Crystal record: LaYAu2Bi4 (P4mm)

The starting structure is that of LaAuSb2 (P4/nmm), with Sb replaced by Bi and half of the La replaced by Y in one ordered arrangement.

Method
PBEsol: plane-wave DFT (VASP), gave the structure
PET-OMat-S: machine-learned potential, relaxed for itself

Computing times, on virtual CPUs of a shared server
Method | k-points | One run
PBEsol (VASP) | 8×8×4 | 2.3 min on 4 CPUs
SCAN (VASP) | 8×8×4 | 7.5 min on 4 CPUs
PET-OMat-S | n/a | under 1 s on 1 CPU
One run is the wall time to compute the 8-atom cell from scratch, at fixed geometry with those k-points, plus any analysis of its bands, orbitals and charges, which differs between methods.

The density of states is a broadened average over interpolated bands, and can be 20% or more from the value at the Fermi level itself.

Structure
The crystal is tetragonal (P4mm). Its primitive cell in JSON:
{"lattice_angstrom": [[4.6481, 0.0, 0.0], [0.0, 0.0, -4.6481], [0.0, 9.6614, 0.0]], "species": ["Y", "La", "Au", "Au", "Bi", "Bi", "Bi", "Bi"], "fractional": [[0.5, 0.5, 0.7741], [0.0, 0.0, 0.2353], [0.0, 0.5, 0.9916], [0.5, 0.0, 0.9916], [0.0, 0.5, 0.5085], [0.5, 0.0, 0.5085], [0.0, 0.0, 0.8034], [0.5, 0.5, 0.187]]}

Stability
At 0 K, PET-OMat-S finds a vibration that is very soft or unstable.

Properties
Property | PBEsol | PET-OMat-S
Formation energy (eV/atom) | −0.626 | −0.572
Volume per atom (Å³) | 26.09 | 27.60
Bulk modulus (GPa) | n/a | 56
Density of states at E_F (states/eV per atom) | 0.41 | n/a

It has no band gap in PBEsol.